Ag2PbTe3 (Cc)

Ag2PbTe3 was built from Ag2GeTe3 (Cc; itself made from Cu2GeSe3 by substitution) by replacing Ge by Pb.

Method
The geometry is from PBEsol (VASP, 500 eV cutoff) under symmetry constraints. Single-point runs followed with r2SCAN (VASP). Values from the machine-learned potential MACE-MPA-0 follow a separate relaxation.

Computing times, on virtual CPUs of a shared server
Method | k-points | One run
PBEsol (VASP) | 5×5×4 | 3.6 min on 8 CPUs
r2SCAN (VASP) | 5×5×4 | 6.6 min on 16 CPUs
MACE-MPA-0 | n/a | 1.4 s on 1 CPU
One run is the wall time to compute the 12-atom cell from scratch, at fixed geometry with those k-points, plus any analysis of its bands, orbitals and charges, which differs between methods.

The density of states is a broadened average over interpolated bands, and can be 20% or more from the value at the Fermi level itself.

Structure
Monoclinic, Cc (No. 9), with a = 7.885 Å, b = 13.616 Å, c = 7.930 Å, β = 109.9°
Pb 4a (0.089, 0.4110, 0.008)
Ag 4a (0.064, 0.0807, 0.991), 4a (0.085, 0.2526, 0.496)
Te 4a (0.480, 0.4130, 0.128), 4a (0.450, 0.7390, 0.133), 4a (0.436, 0.0913, 0.110)

Properties
Property | PBEsol | MACE-MPA-0 | r2SCAN
Formation energy (eV/atom) | −0.011 | −0.101 | n/a
Volume per atom (Å³) | 33.36 | 35.27 | n/a
Bulk modulus (GPa) | n/a | 35 | n/a
Density of states within 0.4 eV of E_F (states/eV per atom) | 0.49 | n/a | 0.44

It has no band gap in PBEsol, and the states at the Fermi level are mainly Te p and Ag d.

Stability
At 0 K, MACE-MPA-0 finds no imaginary vibration at the zone centre.